Monoclinic Sr2Te3Se3 from first principles

This crystal was built from SrTe3 (P-421m) by replacing 50% of the Te by Se in an ordered pattern.

We optimised the atoms and lattice with plane-wave HSE06 in VASP, keeping the symmetry. For comparison we relaxed it with r2SCAN (VASP) and the machine-learned potential PET-OMat-S.

Computing times, on virtual CPUs of a shared Intel Xeon server
Method | k-points | One run
HSE06 (VASP) | 2×2×4 | 9.3 min on 2 CPUs
r2SCAN (VASP) | 3×3×6 | 3.4 min on 1 CPU
mTASK (VASP) | 3×3×6 | 4.5 min on 1 CPU
r2SCAN+rVV10 (VASP) | 3×3×6 | 5.2 min on 1 CPU
B3LYP (VASP) | 2×2×3 | 3.2 min on 2 CPUs
HSE06+BSE (VASP) | 4×4×8 | 64 min on 16 CPUs
PET-OMat-S | n/a | under 1 s on 1 CPU
One run is the wall time to compute the 8-atom cell from scratch, at fixed geometry with those k-points, plus any analysis of its bands, orbitals and charges, which differs between methods. Semilocal runs correct the energies, forces and stresses of HSE06 (VASP) for a coarse k-mesh, and a single run's time leaves them out. The time of a method with +BSE in its name includes its semilocal bands and screening, but not the run whose gap it borrows.

Spin-orbit coupling is left out of the properties listed below, though the crystal holds Te. Optical values are for the mean permittivity over polarisations, from direct transitions, broadened by 0.1 eV or more, and lack excitons, local fields and phonons. They have a k-mesh of their own (6×6×10), which can leave them a few per cent off. For HSE06 they come from its own bands, often on a coarser mesh. The onset of absorption is not the band gap. In tests on known crystals, it was typically 23% too low in PBEsol and 8% too low in r2SCAN, but 9% too high with the hybrid HSE06. In tests on transparent crystals, the index at 589 nm was typically 11% too high in PBEsol and 6% too high in r2SCAN, and 3 or 4% off with the hybrid HSE06. The HSE06 k-mesh is coarse, which can put its gap about 0.05 eV off.

Monoclinic, Cm (No. 8), with a = 10.655 Å, b = 10.646 Å, c = 4.110 Å, β = 90.6°
Sr 4b (0.2481, 0.2683, 0.001)
Te 2a (0.5046, 0, 0.117), 2a (0.0034, 0, 0.861), 2a (0.2974, 0, 0.521)
Se 4b (0.4973, 0.3021, 0.504), 2a (0.7040, 0, 0.492)

At 0 K, PBEsol in the program VASP finds no imaginary vibration at the zone centre. Its HSE06 energy of mixing from SrTe3 and SrSe3 in the P-421m structure is −37 meV/atom.

Property | HSE06 | r2SCAN | PET-OMat-S
Band gap (eV) | 1.63 | 1.18 | n/a
Formation energy (eV/atom) | −1.023 | −1.074 | −0.915
Volume per atom (Å³) | 29.13 | 29.46 | 29.56
Onset of strong absorption (10 per μm), in eV | 2.16 | 1.71 | n/a
Reflectance at 589 nm (%) | 37.1 | 44.6 | n/a
Refractive index at 589 nm | 4.08 | 4.49 | n/a

In HSE06 the gap is indirect. Local-orbital AM05 in the program SIESTA disagrees on the band gap, giving 0.51 eV. PBEsol in the program VASP disagrees on the band gap, giving 0.71 eV.